Crystal record: Sc8Se7S5 (C2)

This crystal was built from Sc2S3 (Fddd) by replacing 58.3% of the S by Se in an ordered pattern.

Method
We optimised the atoms and lattice with plane-wave PBEsol in our DFT code, keeping the symmetry. We then ran the hybrid HSE06 (VASP) on the result. For comparison we relaxed it with the machine-learned potential PET-MAD-S 1.6.

Computing times, on virtual CPUs of a shared AMD EPYC server
Method | k-points | One run
PBEsol (our DFT code) | 4×4×4 | 2.5 min on 1 CPU
r2SCAN (our DFT code) | 4×4×4 | 84 s on 2 CPUs
HSE06 (VASP) | 2×2×2 | not given
r2SCAN0 (VASP) | 2×2×2 | not given
PET-MAD-S 1.6 | n/a | under 1 s on 1 CPU
One run is the wall time to compute the 20-atom cell from scratch, at fixed geometry with those k-points, plus any analysis of its bands, orbitals and charges, which differs between methods.

The formation energy's elemental references include the S8 molecule.

Structure
Monoclinic, C2 (No. 5), with a = 10.403 Å, b = 7.555 Å, c = 12.331 Å, β = 114.6°
S 2b (0, 0.527, 1/2), 2a (0, 0.732, 0), 2b (0, 0.990, 1/2), 4c (0.3241, 0.486, 0.1570)
Se 2a (0, 0.242, 0), 4c (0.1617, 0.254, 0.3345), 4c (0.3268, 0.253, 0.6677), 4c (0.3307, 0.001, 0.1680)
Sc 4c (0.4184, 0.261, 0.3344), 4c (0.0842, 0.499, 0.1635), 4c (0.2477, 0.745, 0.0036), 4c (0.2515, 0.005, 0.4994)

Stability
At 0 K, PBEsol finds no imaginary vibration at the zone centre. Its PBEsol energy of mixing from Sc2S3 and Sc2Se3 in the Fddd structure is +6 meV/atom.

Properties
Property | Method and value
Band gap (eV) | PBEsol gives 0.49, HSE06 gives 1.42
Formation energy (eV/atom) | PBEsol gives −1.835, PET-MAD-S 1.6 gives −2.080
Volume per atom (Å³) | PBEsol gives 22.04, PET-MAD-S 1.6 gives 22.98
Bulk modulus (GPa) | PET-MAD-S 1.6 gives 52

In PBEsol the gap is indirect; the valence edge is mainly Se p and S p; the conduction edge is mainly Sc d. r2SCAN0 typically makes a semiconductor's gap 0.7 eV too wide. The hybrid r2SCAN0 in the program VASP disagrees on the band gap, giving 2.34 eV.